Relaxed structures: BeHgZn2Te4

One point defect at a time was put into BeHgZn2Te4: Be vacancy; Te interstitial. The perfect cell has 32 atoms. Its lattice was held, and the atoms relaxed.

A neutral Be vacancy in BeHgZn2Te4 (Pm), 32-atom cell, relaxed in PBEsol (VASP):
31
Lattice="-7.0464 0 7.4228 7.0475 0 7.4238 -7.047 8.5343 -0.0005" pbc="T T T"
Te -2.5 2.134 1.351
Te 0.846 0.048 2.326
Zn -3.599 4.314 2.426
Te -2.578 0.043 4.832
Te 4.466 0 4.798
Te -2.578 4.224 4.832
Zn -6.984 4.338 4.848
Zn 0.065 0.086 4.889
Zn 0.065 4.181 4.889
Hg 3.357 2.134 6.224
Te -6.397 2.134 6.266
Hg -10.624 6.415 6.268
Te -6.346 6.439 6.328
Hg -3.577 6.386 6.268
Te 0.701 6.363 6.329
Hg -3.641 2.134 6.417
Te 0.636 2.134 6.397
Be -7.075 2.134 8.657
Be -6.983 6.375 8.738
Be 0.064 6.426 8.738
Te -2.28 2.134 8.796
Te -9.47 6.422 8.803
Te -2.423 6.38 8.803
Te -6.2 4.22 9.749
Zn -3.554 0.089 9.778
Zn -3.554 4.178 9.778
Te 0.857 4.368 9.779
Te -6.19 8.434 9.778
Zn -3.599 8.487 9.849
Te -2.58 4.268 12.221
Zn -6.984 8.464 12.272

A neutral Te interstitial in BeHgZn2Te4 (Pm), 32-atom cell, relaxed in PBEsol (VASP):
33
Lattice="-7.0464 0 7.4228 7.0475 0 7.4238 -7.047 8.5343 -0.0005" pbc="T T T"
Te -2.431 2.137 1.318
Te 0.83 0.253 2.337
Zn -3.464 4.261 2.438
Te -5.9 5.666 2.831
Te -2.622 0.003 4.744
Te -2.622 8.529 4.744
Te -2.581 4.266 4.852
Zn 0.015 4.27 4.942
Zn -7.065 8.532 4.881
Zn -7.099 4.272 5.004
Hg -3.656 2.103 6.204
Hg 3.491 2.13 6.222
Hg -10.602 6.402 6.222
Hg -3.659 6.429 6.202
Te 0.72 2.093 6.275
Te -6.4 2.123 6.391
Te -6.402 6.418 6.393
Be -0.067 1.773 8.546
Be -0.068 6.762 8.547
Te -2.462 2.089 8.698
Be -7.055 2.264 8.7
Be -7.057 6.272 8.702
Te -9.48 6.39 8.743
Te -2.462 6.442 8.696
Zn -3.49 4.266 9.733
Zn -3.576 0 9.765
Te -6.159 4.267 9.811
Te -6.217 8.282 9.761
Zn -3.576 8.529 9.765
Te 1.15 2.871 10.252
Te -2.616 4.266 12.161
Zn -0.017 0.009 12.306
Te -6.326 6.446 13.699
